Relaxed structures: NpSe

Films of NpSe with (110) faces were cut to different thicknesses. Each has the bulk's composition, and bare surfaces. The in-plane lattice was held at the bulk's, and all atoms relaxed.

NpSe (Fm-3m), spin-polarized, relaxed in PBEsol:
{"group": "Fm-3m", "cell": {"a": 5.689}, "sites": [["Np", "4a", 0, 0, 0], ["Se", "4b", 0, 0, 0.5]]}

The (110) surface of NpSe (Fm-3m), 6.0 Å film, spin-polarized, relaxed in PBEsol:
6
Lattice="4.0231 0 0 0 5.6895 0 0 0 17.0249" pbc="T T F"
Se 2.012 0 6.406
Np 2.012 2.845 6.614
Np 0 0 8.512
Se 0 2.845 8.512
Np 2.012 2.845 10.411
Se 2.012 0 10.619

The (110) surface of NpSe (Fm-3m), 8.0 Å film, spin-polarized, relaxed in PBEsol:
8
Lattice="4.0231 0 0 0 5.6895 0 0 0 19.0373" pbc="T T F"
Se 2.012 0 6.323
Np 2.012 2.845 6.687
Np 0 0 8.405
Se 0 2.845 8.606
Se 2.012 0 10.432
Np 2.012 2.845 10.633
Np 0 0 12.35
Se 0 2.845 12.714

The (110) surface of NpSe (Fm-3m), 10.1 Å film, spin-polarized, relaxed in PBEsol:
10
Lattice="4.0231 0 0 0 5.6895 0 0 0 21.0497" pbc="T T F"
Se 2.012 0 6.365
Np 2.012 2.845 6.638
Np 0 0 8.459
Se 0 2.845 8.543
Se 2.012 0 10.525
Np 2.012 2.845 10.525
Se 0 2.845 12.507
Np 0 0 12.591
Np 2.012 2.845 14.412
Se 2.012 0 14.684

The (110) surface of NpSe (Fm-3m), 12.1 Å film, spin-polarized, relaxed in PBEsol:
12
Lattice="4.0231 0 0 0 5.6895 0 0 0 23.0622" pbc="T T F"
Se 2.012 0 6.354
Np 2.012 2.845 6.669
Np 0 0 8.442
Se 0 2.845 8.576
Se 2.012 0 10.478
Np 2.012 2.845 10.57
Np 0 0 12.492
Se 0 2.845 12.584
Se 2.012 0 14.486
Np 2.012 2.845 14.621
Np 0 0 16.393
Se 0 2.845 16.708
